Relaxed structures: Pd2AuAg

In Pd2AuAg, one Pd atom in 16 (next to 2 Ag, 4 Au and 6 Pd) was replaced by Zn, Cd or Pt. All runs used one cell of 32 atoms, in which the atoms and the lattice relaxed.

Pd2AuAg (P2/m), relaxed in PBEsol (VASP):
{"group": "P2/m", "cell": {"a": 4.844, "b": 2.805, "c": 4.869, "beta": 109.63}, "sites": [["Ag", "1f", 0, 0.5, 0.5], ["Au", "1a", 0, 0, 0], ["Pd", "1e", 0.5, 0.5, 0], ["Pd", "1g", 0.5, 0, 0.5]]}

Zn substituting for Pd (next to 2 Ag, 4 Au and 6 Pd) in Pd2AuAg (P2/m), 1 in 16, relaxed in PBEsol (VASP):
{"group": "C2/m", "cell": {"a": 11.188, "b": 11.22, "c": 7.927, "beta": 90.44}, "sites": [["Ag", "2a", 0, 0, 0], ["Ag", "2b", 0, 0.5, 0], ["Ag", "4f", 0.25, 0.25, 0.5], ["Ag", "4g", 0, 0.2495, 0], ["Ag", "4i", 0.2498, 0.5, 0.4994], ["Au", "8j", 0.1251, 0.3748, 0.7498], ["Au", "8j", 0.1252, 0.1243, 0.7492], ["Pd", "2d", 0, 0.5, 0.5], ["Pd", "4e", 0.25, 0.25, 0], ["Pd", "4h", 0, 0.248, 0.5], ["Pd", "4i", 0.2498, 0, 0.0006], ["Pd", "8j", 0.1239, 0.1238, 0.2526], ["Pd", "8j", 0.1248, 0.3745, 0.2501], ["Zn", "2c", 0, 0, 0.5]]}

Cd substituting for Pd (next to 2 Ag, 4 Au and 6 Pd) in Pd2AuAg (P2/m), 1 in 16, relaxed in PBEsol (VASP):
{"group": "C2/m", "cell": {"a": 11.216, "b": 11.255, "c": 7.962, "beta": 90.41}, "sites": [["Ag", "2a", 0, 0, 0], ["Ag", "2b", 0, 0.5, 0], ["Ag", "4f", 0.25, 0.25, 0.5], ["Ag", "4g", 0, 0.2504, 0], ["Ag", "4i", 0.2473, 0.5, 0.4993], ["Au", "8j", 0.1249, 0.3752, 0.7502], ["Au", "8j", 0.1269, 0.126, 0.7529], ["Cd", "2c", 0, 0, 0.5], ["Pd", "2d", 0, 0.5, 0.5], ["Pd", "4e", 0.25, 0.25, 0], ["Pd", "4h", 0, 0.2515, 0.5], ["Pd", "4i", 0.2495, 0.5, 0.9993], ["Pd", "8j", 0.1245, 0.3749, 0.2497], ["Pd", "8j", 0.1256, 0.1257, 0.2486]]}

Pt substituting for Pd (next to 2 Ag, 4 Au and 6 Pd) in Pd2AuAg (P2/m), 1 in 16, relaxed in PBEsol (VASP):
{"group": "C2/m", "cell": {"a": 11.205, "b": 11.222, "c": 7.934, "beta": 90.29}, "sites": [["Ag", "2a", 0, 0, 0], ["Ag", "2b", 0, 0.5, 0], ["Ag", "4f", 0.25, 0.25, 0.5], ["Ag", "4g", 0, 0.2498, 0], ["Ag", "4i", 0.2491, 0.5, 0.4996], ["Au", "8j", 0.125, 0.375, 0.7501], ["Au", "8j", 0.1256, 0.1251, 0.7505], ["Pd", "2d", 0, 0.5, 0.5], ["Pd", "4e", 0.25, 0.25, 0], ["Pd", "4h", 0, 0.2494, 0.5], ["Pd", "4i", 0.2498, 0.5, 0.9998], ["Pd", "8j", 0.1247, 0.1245, 0.251], ["Pd", "8j", 0.1247, 0.375, 0.2497], ["Pt", "2c", 0, 0, 0.5]]}
